Relaxed structures: HfTa4C5

One point defect at a time was put into HfTa4C5: C vacancy (next to 6 Ta); O interstitial; N interstitial. The perfect cell has 30 atoms. Its lattice was held, and the atoms relaxed.

A neutral C vacancy (next to 6 Ta) in HfTa4C5 (C2/m), 30-atom cell, relaxed in PBEsol (VASP):
{"group": "C2/m", "cell": {"a": 10.49, "b": 9.48, "c": 7.747, "beta": 119.5}, "sites": [["C", "4h", 0, 0.1678, 0.5], ["C", "4i", 0.1041, 0, 0.9003], ["C", "4i", 0.201, 0.5, 0.3055], ["C", "8j", 0.1026, 0.3347, 0.8961], ["C", "8j", 0.2022, 0.1662, 0.3059], ["Hf", "2b", 0, 0.5, 0], ["Hf", "4g", 0, 0.1685, 0], ["Ta", "4i", 0.0978, 0, 0.3987], ["Ta", "4i", 0.209, 0.5, 0.8077], ["Ta", "8j", 0.1018, 0.327, 0.3942], ["Ta", "8j", 0.2017, 0.1672, 0.7982]]}

A neutral O interstitial in HfTa4C5 (C2/m), 30-atom cell, relaxed in PBEsol (VASP):
31
Lattice="5.2448 -4.7401 -0.0001 5.2448 4.7401 -0.0001 -3.8145 0 6.7425" pbc="T T T"
Hf 5.236 -3.136 0.016
Hf 5.236 3.138 0.016
Hf 5.328 0.001 0.091
C 3.769 -1.615 0.737
C 9.031 0.001 0.684
C 3.769 1.618 0.737
Ta 7.645 -1.576 1.435
Ta 2.373 0.001 1.376
Ta 7.645 1.579 1.435
C 0.972 -1.595 2.042
C 0.972 1.597 2.042
C 6.217 0.001 2.092
Ta -0.446 0.001 2.614
Ta 4.774 -1.586 2.724
Ta 4.774 1.589 2.724
C 3.406 -3.195 3.402
C 3.371 0.001 3.376
C 3.406 3.198 3.402
Ta 1.987 -1.617 3.984
Ta 1.987 1.62 3.984
Ta 7.186 0.001 4.104
C 0.706 0.001 4.445
C 5.748 -1.584 4.704
C 5.748 1.586 4.704
Ta -1.033 -1.773 5.416
Ta 4.311 0.001 5.407
Ta -1.033 1.776 5.416
O -0.086 0.001 5.554
C 2.875 -1.545 6.086
C -2.4 0.001 6.109
C 2.875 1.547 6.086

A neutral N interstitial in HfTa4C5 (C2/m), 30-atom cell, relaxed in PBEsol (VASP):
31
Lattice="5.2448 -4.7401 -0.0001 5.2448 4.7401 -0.0001 -3.8145 0 6.7425" pbc="T T T"
Hf 5.241 0 0.018
C 3.777 -1.656 0.592
C 3.777 1.656 0.592
C 9.042 0 0.668
Ta 2.27 0 1.225
Ta 7.653 -1.609 1.331
Ta 7.653 1.609 1.331
C 0.993 -1.553 2.015
C 6.323 0 2.013
C 0.993 1.553 2.015
N 3.942 0 2.344
Ta -0.462 0 2.635
Ta 4.866 -1.746 2.693
Ta 4.866 1.746 2.693
C 3.347 -3.159 3.356
C 3.347 3.159 3.356
C 3.248 0 3.499
Ta 7.164 0 3.985
Ta 1.881 -1.587 4.1
Ta 1.881 1.587 4.1
C 5.716 -1.565 4.666
C 0.481 0 4.691
C 5.716 1.565 4.666
Ta -0.92 -1.575 5.341
Ta -0.92 1.575 5.341
Ta 4.314 0 5.45
C 2.9 -1.572 6.05
C -2.352 0 6
C 2.9 1.572 6.05
Hf 1.435 -3.158 6.687
Hf 1.435 3.158 6.687
